Computed properties of CrZnTe2 (R-3m)

The starting structure is that of CrTe (Fm-3m), with half of the Cr replaced by Zn in one ordered arrangement.

PBEsol: plane-wave DFT (GPAW), gave the structure
PET-OMat-S: machine-learned potential, relaxed for itself

Computing times, on virtual CPUs of a shared server
Method | k-points | One run
PBEsol (GPAW) | 11×11×11 | 3.8 min on 6 CPUs
PET-OMat-S | n/a | under 1 s on 1 CPU
One run is the wall time to compute the 4-atom cell from scratch, at fixed geometry with those k-points, plus any analysis of its bands, orbitals and charges, which differs between methods.

The density of states is a broadened average over interpolated bands, and can be 20% or more from the value at the Fermi level itself. The Fermi velocity is from interpolated bands, which at times puts it 10 to 20% too low. Bulk CrZnTe2 was computed with parallel spins. At its relaxed geometry under PBEsol, the lower of two antiparallel starts ends about 95 meV per magnetic atom lower, so the moment, gap and stability given are not the ground state's.

The crystal is trigonal, R-3m (No. 166, hexagonal axes), with a = 3.931 Å, c = 19.897 Å. Its sites are Cr 3a (0, 0, 0); Zn 3b (0, 0, 1/2); Te 6c (0, 0, 0.2560).

At 0 K, PET-OMat-S finds no imaginary vibration in a supercell of 16 atoms.

Property | Method and value
Formation energy (eV/atom) | PET-OMat-S gives −0.120
Spin moment per atom (μB) | PBEsol gives 0.84
Volume per atom (Å³) | PBEsol gives 22.19, PET-OMat-S gives 23.66
Bulk modulus (GPa) | PET-OMat-S gives 51
Density of states at E_F (states/eV per atom) | PBEsol gives 0.45
Mean Fermi velocity (10⁵ m/s) | PBEsol gives 4.4

It has no band gap in PBEsol.